Relaxed structures: RbTlAu2I4

In RbTlAu2I4, every Rb atom was replaced by Na, K or Cs. Each began in the structure of RbTlAu2I4, and the atoms and the lattice relaxed within its symmetry.

RbTlAu2I4 (I222), relaxed in PBEsol (Quantum ESPRESSO):
{"group": "I222", "cell": {"a": 8.21, "b": 8.482, "c": 8.646}, "sites": [["Au", "4j", 0, 0.5, 0.1681], ["I", "8k", 0.2234, 0.2905, 0.7855], ["Rb", "2a", 0, 0, 0], ["Tl", "2c", 0, 0, 0.5]]}

RbTlAu2I4 (I222), relaxed in LC-ωPBE (VASP):
{"group": "I222", "cell": {"a": 8.515, "b": 8.757, "c": 8.784}, "sites": [["Au", "4h", 0, 0.1926, 0.5], ["I", "8k", 0.2141, 0.2152, 0.2983], ["Rb", "2a", 0, 0, 0], ["Tl", "2d", 0, 0.5, 0]]}

RbTlAu2I4 (I222), relaxed in LDA (SIESTA):
{"group": "I222", "cell": {"a": 8.133, "b": 8.187, "c": 8.301}, "sites": [["Au", "4j", 0, 0.5, 0.171], ["I", "8k", 0.2292, 0.2793, 0.7754], ["Rb", "2a", 0, 0, 0], ["Tl", "2c", 0, 0, 0.5]]}

NaTlAu2I4 (I222), relaxed in PBEsol (Quantum ESPRESSO):
{"group": "I222", "cell": {"a": 7.797, "b": 8.382, "c": 8.563}, "sites": [["Au", "4j", 0, 0.5, 0.3334], ["I", "8k", 0.2477, 0.2968, 0.6994], ["Na", "2a", 0, 0, 0], ["Tl", "2c", 0, 0, 0.5]]}

NaTlAu2I4 (I222), relaxed in r2SCAN (VASP):
{"group": "I222", "cell": {"a": 7.915, "b": 8.702, "c": 8.822}, "sites": [["Au", "4j", 0, 0.5, 0.3341], ["I", "8k", 0.2484, 0.3077, 0.6936], ["Na", "2a", 0, 0, 0], ["Tl", "2c", 0, 0, 0.5]]}

NaTlAu2I4 (I222), relaxed in LC-ωPBE (VASP):
{"group": "I222", "cell": {"a": 7.909, "b": 8.776, "c": 8.785}, "sites": [["Au", "4h", 0, 0.3261, 0.5], ["I", "8k", 0.2464, 0.308, 0.3121], ["Na", "2a", 0, 0, 0], ["Tl", "2d", 0, 0.5, 0]]}

NaTlAu2I4 (I222), relaxed in LDA (SIESTA):
{"group": "I222", "cell": {"a": 7.716, "b": 8.211, "c": 8.261}, "sites": [["Au", "4j", 0, 0.5, 0.3308], ["I", "8k", 0.2447, 0.2111, 0.2005], ["Na", "2a", 0, 0, 0], ["Tl", "2c", 0, 0, 0.5]]}

KTlAu2I4 (I222), relaxed in PBEsol (Quantum ESPRESSO):
{"group": "I222", "cell": {"a": 8.234, "b": 8.284, "c": 8.504}, "sites": [["Au", "4j", 0, 0.5, 0.1702], ["I", "8k", 0.2202, 0.2822, 0.7845], ["K", "2a", 0, 0, 0], ["Tl", "2c", 0, 0, 0.5]]}

KTlAu2I4 (I222), relaxed in r2SCAN (VASP):
{"group": "I222", "cell": {"a": 8.471, "b": 8.543, "c": 8.726}, "sites": [["Au", "4j", 0, 0.5, 0.171], ["I", "8k", 0.2143, 0.2876, 0.7897], ["K", "2a", 0, 0, 0], ["Tl", "2c", 0, 0, 0.5]]}

KTlAu2I4 (I222), relaxed in LC-ωPBE (VASP):
{"group": "I222", "cell": {"a": 8.542, "b": 8.57, "c": 8.626}, "sites": [["Au", "4j", 0, 0.5, 0.186], ["I", "8k", 0.2097, 0.2895, 0.7879], ["K", "2a", 0, 0, 0], ["Tl", "2c", 0, 0, 0.5]]}

KTlAu2I4 (I222), relaxed in LDA (SIESTA):
{"group": "I222", "cell": {"a": 8.072, "b": 8.133, "c": 8.204}, "sites": [["Au", "4j", 0, 0.5, 0.3278], ["I", "8k", 0.2274, 0.2735, 0.7232], ["K", "2a", 0, 0, 0], ["Tl", "2c", 0, 0, 0.5]]}

CsTlAu2I4 (I222), held on the lattice of RbTlAu2I4, relaxed in HSE06 (VASP):
{"group": "I222", "cell": {"a": 8.492, "b": 8.944, "c": 9.212}, "sites": [["Au", "4j", 0, 0.5, 0.1821], ["Cs", "2a", 0, 0, 0], ["I", "8k", 0.2225, 0.3066, 0.7929], ["Tl", "2c", 0, 0, 0.5]]}

CsTlAu2I4 (I222), held on the lattice of RbTlAu2I4, relaxed in PBEsol (Quantum ESPRESSO):
{"group": "I222", "cell": {"a": 8.209, "b": 8.483, "c": 8.647}, "sites": [["Au", "4j", 0, 0.5, 0.1681], ["Cs", "2a", 0, 0, 0], ["I", "8k", 0.2262, 0.2941, 0.784], ["Tl", "2c", 0, 0, 0.5]]}

CsTlAu2I4 (I222), held on the lattice of RbTlAu2I4, relaxed in r2SCAN (VASP):
{"group": "I222", "cell": {"a": 8.436, "b": 8.769, "c": 8.832}, "sites": [["Au", "4j", 0, 0.5, 0.1702], ["Cs", "2a", 0, 0, 0], ["I", "8k", 0.2218, 0.301, 0.7878], ["Tl", "2c", 0, 0, 0.5]]}

CsTlAu2I4 (I222), held on the lattice of RbTlAu2I4, relaxed in LC-ωPBE (VASP):
{"group": "I222", "cell": {"a": 8.51, "b": 8.774, "c": 8.784}, "sites": [["Au", "4h", 0, 0.1992, 0.5], ["Cs", "2a", 0, 0, 0], ["I", "8k", 0.2178, 0.2182, 0.3021], ["Tl", "2d", 0, 0.5, 0]]}

CsTlAu2I4 (I222), held on the lattice of RbTlAu2I4, relaxed in LDA (SIESTA):
{"group": "I222", "cell": {"a": 8.127, "b": 8.189, "c": 8.304}, "sites": [["Au", "4j", 0, 0.5, 0.1707], ["Cs", "2a", 0, 0, 0], ["I", "8k", 0.2314, 0.2824, 0.7743], ["Tl", "2c", 0, 0, 0.5]]}
